Relaxed structures: PtZn

Biaxial strain was applied to PtZn in the (001) plane. Positive strain is tensile. The atoms and the rest of the lattice relaxed, so that the only stress is the imposed one.

PtZn (P4/mmm), -0.5% biaxial strain in the (001) plane, relaxed in PBE (GPAW):
{"group": "P4/mmm", "cell": {"a": 2.864, "c": 3.541}, "sites": [["Pt", "1a", 0, 0, 0], ["Zn", "1d", 0.5, 0.5, 0.5]]}

PtZn (P4/mmm), +0.5% biaxial strain in the (001) plane, relaxed in PBE (GPAW):
{"group": "P4/mmm", "cell": {"a": 2.893, "c": 3.487}, "sites": [["Pt", "1a", 0, 0, 0], ["Zn", "1d", 0.5, 0.5, 0.5]]}

PtZn (P4/mmm), +1% biaxial strain in the (001) plane, other dimensions held, relaxed in PBE (GPAW):
{"group": "P4/mmm", "cell": {"a": 2.907, "c": 3.514}, "sites": [["Pt", "1a", 0, 0, 0], ["Zn", "1d", 0.5, 0.5, 0.5]]}
